Trigonal PbHg2Zn2Se5 from first principles

This crystal was derived from CdHg2Zn2S5 (R3m; itself made from ZnS by substitution) by replacing S by Se, then replacing Cd by Pb.

How was it computed?
Our DFT code relaxed the cell in r2SCAN, with our DFT code's soft PAW datasets, plane waves to 500 eV, Gaussian smearing of 0.02 eV. That geometry also served for the hybrid HSE06 (VASP). A copy was also relaxed with PBEsol (our DFT code).

Computing times, on virtual CPUs of a shared AMD EPYC server
Method | k-points | One run
r2SCAN (our DFT code) | 7×7×7 | 3.8 min on 1 CPU
PBEsol (our DFT code) | 7×7×7 | 2.4 min on 1 CPU
MS0 (VASP) | 7×7×7 | not given
r2SCAN+rVV10 (our DFT code) | 7×7×7 | 2 min on 1 CPU
HSE06 (VASP) | 4×4×4 | not given
M06 (VASP) | 4×4×4 | not given
One run is the wall time to compute the 10-atom cell from scratch, at fixed geometry with those k-points, plus any analysis of its bands, orbitals and charges, which differs between methods.

A machine-learned potential finds that this structure, once disturbed, distorts and gains at least 39 meV per atom. Spin-orbit coupling is left out of the properties listed below, though the crystal holds Hg and Pb.

Where are the atoms?
{"space_group": "R3m (No. 160, hexagonal axes)", "abc_angstrom": [4.196, 4.196, 55.442], "angles": [90, 90, 120], "sites": [["Se", "3a", 0, 0, 0.3031], ["Se", "3a", 0, 0, 0.9127], ["Se", "3a", 0, 0, 0.5221], ["Se", "3a", 0, 0, 0.7882], ["Se", "3a", 0, 0, 0.0541], ["Zn", "3a", 0, 0, 0.2581], ["Zn", "3a", 0, 0, 0.8677], ["Pb", "3a", 0, 0, 0.9974], ["Hg", "3a", 0, 0, 0.4733], ["Hg", "3a", 0, 0, 0.7399]]}

What does the calculation predict?
Method | Band gap (eV) | Formation energy (eV/atom) | Volume per atom (Å³) | Highest TO phonon at Γ (cm⁻¹)
r2SCAN | 0.24 | −0.483 | 28.18 | n/a
HSE06 | 0.67 | n/a | n/a | n/a
PBEsol | 0.00 | −0.362 | 27.56 | 213

The r2SCAN gap is so narrow that the bands may be crossed or inverted. M06 typically makes a semiconductor's gap 0.5 eV too wide. The hybrid M06 in the program VASP disagrees on the band gap, giving 1.28 eV.

What is known of its stability?
At 0 K, r2SCAN finds a vibration that is very soft or unstable.